Relaxed structures: Ca6PdBi2

Films of Ca6PdBi2 with (10-10) faces were cut to different thicknesses. Each has the bulk's composition, and bare surfaces. Indices refer to the conventional cell of the ordered crystal (P-62m). The in-plane lattice was held at the bulk's, and all atoms relaxed.

Ca6PdBi2 (P-62m), relaxed in PBEsol:
{"group": "P-62m", "cell": {"a": 8.368, "c": 4.475}, "sites": [["Bi", "2d", "1/3", "2/3", 0.5], ["Ca", "3f", 0, 0.4053, 0], ["Ca", "3g", 0, 0.7575, 0.5], ["Pd", "1a", 0, 0, 0]]}

The (10-10) surface of Ca6PdBi2 (P-62m), 7.2 Å film, relaxed in r2SCAN:
9
Lattice="8.4451 0 0 0 4.5339 0 0 0 18.8738" pbc="T T F"
Ca 6.312 0 6.574
Bi 8.362 2.267 7.133
Ca 3.08 2.267 7.527
Ca 0.702 0 9.437
Pd 4.138 0 9.437
Ca 6.101 2.267 9.437
Ca 3.08 2.267 11.347
Bi 8.362 2.267 11.741
Ca 6.312 0 12.299

The (10-10) surface of Ca6PdBi2 (P-62m), 7.2 Å film, relaxed in PBEsol:
9
Lattice="8.3678 0 0 0 4.4749 0 0 0 18.8738" pbc="T T F"
Ca 6.214 0 6.641
Bi 8.291 2.237 7.13
Ca 3.061 2.237 7.573
Ca 0.694 0 9.437
Pd 4.122 0 9.437
Ca 6.074 2.237 9.437
Ca 3.061 2.237 11.301
Bi 8.291 2.237 11.744
Ca 6.214 0 12.233

The (10-10) surface of Ca6PdBi2 (P-62m), 14.5 Å film, relaxed in r2SCAN:
18
Lattice="8.4451 0 0 0 4.5339 0 0 0 26.1208" pbc="T T F"
Ca 6.396 0 6.658
Bi 0.034 2.267 7.218
Ca 3.166 2.267 7.435
Pd 4.224 0 9.352
Ca 6.198 2.267 9.436
Ca 0.709 0 9.465
Ca 3.089 2.267 11.081
Bi 8.348 2.267 11.942
Ca 5.838 0 12.395
Ca 1.615 0 13.725
Bi 4.126 2.267 14.179
Ca 7.312 2.267 15.04
Ca 4.932 0 16.656
Ca 1.975 2.267 16.685
Pd 0.002 0 16.769
Ca 7.389 2.267 18.686
Bi 4.257 2.267 18.903
Ca 2.174 0 19.463

The (10-10) surface of Ca6PdBi2 (P-62m), 14.5 Å film, relaxed in PBEsol:
18
Lattice="8.3678 0 0 0 4.4749 0 0 0 26.1208" pbc="T T F"
Ca 6.288 0 6.739
Bi 0.023 2.237 7.252
Ca 3.14 2.237 7.493
Pd 4.179 0 9.343
Ca 0.728 0 9.485
Ca 6.144 2.237 9.478
Ca 3.077 2.237 11.093
Bi 8.283 2.237 11.942
Ca 5.793 0 12.398
Ca 1.609 0 13.723
Bi 4.099 2.237 14.178
Ca 7.261 2.237 15.028
Ca 4.912 0 16.636
Ca 1.96 2.237 16.643
Pd 8.363 0 16.778
Ca 7.324 2.237 18.627
Bi 4.207 2.237 18.869
Ca 2.104 0 19.381

The (10-10) surface of Ca6PdBi2 (P-62m), 21.7 Å film, relaxed in r2SCAN:
27
Lattice="8.4451 0 0 0 4.5339 0 0 0 33.3677" pbc="T T F"
Ca 6.433 0 6.603
Bi 0.064 2.267 7.158
Ca 3.2 2.267 7.411
Pd 4.253 0 9.331
Ca 0.755 0 9.417
Ca 6.231 2.267 9.389
Ca 3.133 2.267 11.075
Bi 8.387 2.267 11.855
Ca 5.882 0 12.37
Ca 1.641 0 13.715
Bi 4.148 2.267 14.208
Ca 7.344 2.267 14.921
Ca 4.928 0 16.684
Pd 8.374 0 16.684
Ca 1.985 2.267 16.684
Ca 7.344 2.267 18.447
Bi 4.148 2.267 19.159
Ca 1.641 0 19.653
Ca 5.882 0 20.998
Bi 8.387 2.267 21.513
Ca 3.133 2.267 22.292
Ca 0.755 0 23.951
Pd 4.253 0 24.037
Ca 6.231 2.267 23.979
Ca 3.2 2.267 25.956
Bi 0.064 2.267 26.21
Ca 6.433 0 26.765

The (10-10) surface of Ca6PdBi2 (P-62m), 21.7 Å film, relaxed in PBEsol:
27
Lattice="8.3678 0 0 0 4.4749 0 0 0 33.3677" pbc="T T F"
Ca 6.318 0 6.724
Bi 0.048 2.237 7.231
Ca 3.169 2.237 7.503
Pd 4.207 0 9.353
Ca 0.767 0 9.473
Ca 6.175 2.237 9.467
Ca 3.116 2.237 11.117
Bi 8.321 2.237 11.894
Ca 5.827 0 12.397
Ca 1.631 0 13.75
Bi 4.117 2.237 14.233
Ca 7.286 2.237 14.939
Ca 4.907 0 16.684
Pd 8.306 0 16.684
Ca 1.972 2.237 16.684
Ca 7.286 2.237 18.429
Bi 4.117 2.237 19.135
Ca 1.631 0 19.617
Ca 5.827 0 20.971
Bi 8.321 2.237 21.473
Ca 3.116 2.237 22.25
Ca 0.767 0 23.895
Ca 6.175 2.237 23.9
Pd 4.207 0 24.015
Ca 3.169 2.237 25.865
Bi 0.048 2.237 26.137
Ca 6.318 0 26.643
